Trigonal SrRuO3 from first principles

This crystal was modelled from BaRuO3 (R-3m) by replacing Ba by Sr.

r2SCAN: meta-GGA DFT (VASP), gave the structure
SevenNet-0: machine-learned potential, relaxed for itself

Computing times, on virtual CPUs of a shared Intel Xeon server
Method | k-points | One run
r2SCAN (VASP) | 7×7×7 | not given
r2SCAN (GPAW) | 7×7×7 | 15 min on 8 CPUs
MS1 (VASP) | 7×7×7 | not given
SevenNet-0 | n/a | under 1 s on 1 CPU
One run is the wall time to compute the 15-atom cell from scratch, at fixed geometry with those k-points, plus any analysis of its bands, orbitals and charges, which differs between methods.

A machine-learned potential finds that this structure, once disturbed, distorts and gains at least 20 meV per atom. The density of states is a broadened average over interpolated bands, and can be 20% or more from the value at the Fermi level itself. The k-mesh alone can make changes of about 3% in the density of states, so its trend here is hardly resolved.

The crystal is trigonal (R-3m). Its primitive cell in extended XYZ format, in Å:
15
Lattice="-2.7863 4.826 0 2.7863 4.826 0 -2.7863 -1.6087 -7.1379" pbc="T T T"
O 0 4.826 0
O -1.393 2.413 0
O 1.393 2.413 0
O -1.429 0.825 -2.322
O -1.357 7.218 -4.816
O -2.786 3.176 -2.322
O 0 4.867 -4.816
O -1.357 5.651 -2.322
O -1.429 2.392 -4.816
Ru -2.786 1.609 -3.569
Ru -2.786 1.609 -6.063
Ru 0 6.435 -1.075
Sr 0 0 0
Sr 0 3.217 -2.505
Sr -2.786 4.826 -4.633

Method | Formation energy (eV/atom) | Volume per atom (Å³) | Bulk modulus (GPa) | Density of states within 0.4 eV of E_F (states/eV per atom)
r2SCAN | −2.004 | 12.80 | n/a | 0.60
SevenNet-0 | −1.771 | 13.25 | 110 | n/a

It has no band gap in r2SCAN, and the states at the Fermi level are mainly Ru d and O p. The hybrid HSE06 in the program VASP has no result, as it failed a test of convergence. PBEsol+DMFT in the program w2dynamics has no result, as it moved more charge than its fixed density allows.

A sample of this composition has been made, with a cell that fits Pnma (Kunkemöller et al., 2016).

At 0 K, SevenNet-0 finds it unstable, with imaginary vibration at the zone centre (down to 115i cm⁻¹).